Relaxed structures: InGaAl2Se6

One point defect at a time was put into InGaAl2Se6: Ga-on-Al antisite (site 2 of 2); In-on-Al antisite (site 2 of 2). The perfect cell has 40 atoms. Its lattice was held, and the atoms relaxed.

A neutral Ga-on-Al antisite (site 2 of 2) in InGaAl2Se6 (R3), 40-atom cell, relaxed in PBE (VASP):
{"group": "R3", "cell": {"a": 13.252, "c": 17.965}, "sites": [["Al", "3a", 0, 0, 0.3444], ["Al", "9b", 0.0002, 0.5, 0.6554], ["Al", "9b", 0.1666, 0.8328, 0.6777], ["Ga", "3a", 0, 0, 0.6532], ["Ga", "3a", 0, 0, 0.8632], ["Ga", "9b", 0.0018, 0.5008, 0.8631], ["In", "3a", 0, 0, 0.1367], ["In", "9b", 0.0007, 0.5004, 0.1362], ["Se", "9b", 0.0114, 0.3178, 0.081], ["Se", "9b", 0.0122, 0.8184, 0.0815], ["Se", "9b", 0.0147, 0.6776, 0.5861], ["Se", "9b", 0.0155, 0.8594, 0.7491], ["Se", "9b", 0.0159, 0.1812, 0.5846], ["Se", "9b", 0.1555, 0.0047, 0.2524], ["Se", "9b", 0.1628, 0.4851, 0.5858], ["Se", "9b", 0.1785, 0.1508, 0.4147]]}

A neutral In-on-Al antisite (site 2 of 2) in InGaAl2Se6 (R3), 40-atom cell, relaxed in PBE (VASP):
{"group": "R3", "cell": {"a": 13.252, "c": 17.965}, "sites": [["Al", "3a", 0, 0, 0.3447], ["Al", "9b", 0.0004, 0.5003, 0.6551], ["Al", "9b", 0.1671, 0.8317, 0.6783], ["Ga", "3a", 0, 0, 0.8663], ["Ga", "9b", 0.0063, 0.5041, 0.8613], ["In", "3a", 0, 0, 0.1381], ["In", "3a", 0, 0, 0.6486], ["In", "9b", 0.0007, 0.5008, 0.135], ["Se", "9b", 0.0109, 0.3174, 0.0804], ["Se", "9b", 0.0135, 0.8202, 0.0817], ["Se", "9b", 0.0141, 0.6779, 0.5869], ["Se", "9b", 0.0159, 0.1901, 0.5822], ["Se", "9b", 0.019, 0.8574, 0.7527], ["Se", "9b", 0.1555, 0.0059, 0.2527], ["Se", "9b", 0.1637, 0.486, 0.5861], ["Se", "9b", 0.1786, 0.1503, 0.415]]}
